Relaxed structures: CaCu3O4

A uniaxial stress strained CaCu3O4 along [010]. Positive strain is tensile. Indices refer to the conventional cell of the ordered crystal (Cmmm). The atoms and the rest of the lattice relaxed, so that the only stress is the imposed one.

CaCu3O4 (Cmmm), -0.5% uniaxial strain along [010], spin-polarized, relaxed in r2SCAN:
{"group": "Cmmm", "cell": {"a": 5.432, "b": 10.775, "c": 3.274}, "sites": [["Ca", "2a", 0, 0, 0], ["Cu", "2c", 0, 0.5, 0.5], ["Cu", "4j", 0, 0.2506, 0.5], ["O", "8q", 0.2466, 0.1237, 0.5]]}

CaCu3O4 (Cmmm), -0.5% uniaxial strain along [010], spin-polarized, relaxed in PBEsol (doubtful):
{"group": "Cmmm", "cell": {"a": 5.405, "b": 10.716, "c": 3.274}, "sites": [["Ca", "2a", 0, 0, 0], ["Cu", "2c", 0, 0.5, 0.5], ["Cu", "4j", 0, 0.2516, 0.5], ["O", "8q", 0.2431, 0.124, 0.5]]}

CaCu3O4 (Cmmm), -1% uniaxial strain along [010], spin-polarized, relaxed in r2SCAN:
{"group": "Cmmm", "cell": {"a": 5.442, "b": 10.721, "c": 3.276}, "sites": [["Ca", "2a", 0, 0, 0], ["Cu", "2c", 0, 0.5, 0.5], ["Cu", "4j", 0, 0.2506, 0.5], ["O", "8q", 0.2464, 0.1236, 0.5]]}

CaCu3O4 (Cmmm), -1% uniaxial strain along [010], spin-polarized, relaxed in PBEsol (doubtful):
{"group": "Cmmm", "cell": {"a": 5.418, "b": 10.662, "c": 3.277}, "sites": [["Ca", "2a", 0, 0, 0], ["Cu", "2c", 0, 0.5, 0.5], ["Cu", "4j", 0, 0.2517, 0.5], ["O", "8q", 0.2427, 0.124, 0.5]]}

CaCu3O4 (Cmmm), -1.5% uniaxial strain along [010], spin-polarized, relaxed in r2SCAN:
{"group": "Cmmm", "cell": {"a": 5.453, "b": 10.667, "c": 3.279}, "sites": [["Ca", "2a", 0, 0, 0], ["Cu", "2c", 0, 0.5, 0.5], ["Cu", "4j", 0, 0.2507, 0.5], ["O", "8q", 0.2461, 0.1236, 0.5]]}

CaCu3O4 (Cmmm), -1.5% uniaxial strain along [010], spin-polarized, relaxed in PBEsol (doubtful):
{"group": "Cmmm", "cell": {"a": 5.43, "b": 10.608, "c": 3.28}, "sites": [["Ca", "2a", 0, 0, 0], ["Cu", "2c", 0, 0.5, 0.5], ["Cu", "4j", 0, 0.2519, 0.5], ["O", "8q", 0.2424, 0.1239, 0.5]]}

CaCu3O4 (Cmmm), -1.5% uniaxial strain along [010], other dimensions held, spin-polarized, relaxed in r2SCAN:
{"group": "Cmmm", "cell": {"a": 5.421, "b": 10.667, "c": 3.271}, "sites": [["Ca", "2a", 0, 0, 0], ["Cu", "2c", 0, 0.5, 0.5], ["Cu", "4j", 0, 0.2507, 0.5], ["O", "8q", 0.2458, 0.1234, 0.5]]}

CaCu3O4 (Cmmm), -1.5% uniaxial strain along [010], other dimensions held, spin-polarized, relaxed in PBEsol (doubtful):
{"group": "Cmmm", "cell": {"a": 5.393, "b": 10.608, "c": 3.272}, "sites": [["Ca", "2a", 0, 0, 0], ["Cu", "2c", 0, 0.5, 0.5], ["Cu", "4j", 0, 0.252, 0.5], ["O", "8q", 0.2421, 0.1237, 0.5]]}
